Relaxed structures: TiCoGa5

Hydrostatic pressure was applied to TiCoGa5. The atoms and the lattice relaxed at each pressure.

TiCoGa5 (P4/mmm), at 3 GPa, relaxed in PBE (GPAW):
{"group": "P4/mmm", "cell": {"a": 4.049, "c": 6.471}, "sites": [["Co", "1b", 0, 0, 0.5], ["Ga", "1c", 0.5, 0.5, 0], ["Ga", "4i", 0, 0.5, 0.2962], ["Ti", "1a", 0, 0, 0]]}

TiCoGa5 (P4/mmm), at 6 GPa, relaxed in PBE (GPAW):
{"group": "P4/mmm", "cell": {"a": 4.016, "c": 6.428}, "sites": [["Co", "1b", 0, 0, 0.5], ["Ga", "1c", 0.5, 0.5, 0], ["Ga", "4i", 0, 0.5, 0.2957], ["Ti", "1a", 0, 0, 0]]}

TiCoGa5 (P4/mmm), at 12 GPa, relaxed in PBE (GPAW):
{"group": "P4/mmm", "cell": {"a": 3.96, "c": 6.353}, "sites": [["Co", "1b", 0, 0, 0.5], ["Ga", "1c", 0.5, 0.5, 0], ["Ga", "4i", 0, 0.5, 0.2949], ["Ti", "1a", 0, 0, 0]]}
